Crystal record: CdZn4O5 (Imm2)

CdZn4O5 was built from MgZn4O5 (Imm2; itself made from ZnO by substitution) by replacing Mg by Cd.

How was it computed?
VASP relaxed the cell in PBEsol, with PBE PAW potentials (O, Zn, Cd), a 520 eV cutoff, Gaussian smearing of 0.1 eV. A copy was also relaxed with the machine-learned potential MACE-MPA-0.

Computing times, on virtual CPUs of a shared server
Method | k-points | One run
PBEsol (VASP) | 10×10×10 | 3.6 min on 4 CPUs
MACE-MPA-0 | n/a | under 1 s on 1 CPU
One run is the wall time to compute the 10-atom cell from scratch, at fixed geometry with those k-points, plus any analysis of its bands, orbitals and charges, which differs between methods.

What does the calculation predict?
Property | Method and value
Band gap (eV) | PBEsol gives 0.26
Formation energy (eV/atom) | PBEsol gives −1.378, MACE-MPA-0 gives −1.470
Volume per atom (Å³) | PBEsol gives 12.60, MACE-MPA-0 gives 13.21
Bulk modulus (GPa) | MACE-MPA-0 gives 118

The PBEsol gap is so narrow that the bands may be crossed or inverted.

What is known of its stability?
At 0 K, MACE-MPA-0 finds no imaginary vibration in a supercell of 80 atoms.

Where are the atoms?
{"space_group": "Imm2 (No. 44)", "abc_angstrom": [3.275, 16.566, 4.646], "angles": [90, 90, 90], "sites": [["O", "4d", 0, 0.3892, 0.737], ["O", "4d", 0, 0.2004, 0.741], ["O", "2a", 0, 0, 0.804], ["Cd", "2b", 0.5, 0, 0.4912], ["Zn", "4d", 0, 0.1052, 0.9993], ["Zn", "4d", 0, 0.296, 0.0001]]}

Zn has 4 O at 1.96 to 1.99 Å; Cd has 4 O at 2.18 to 2.19 Å.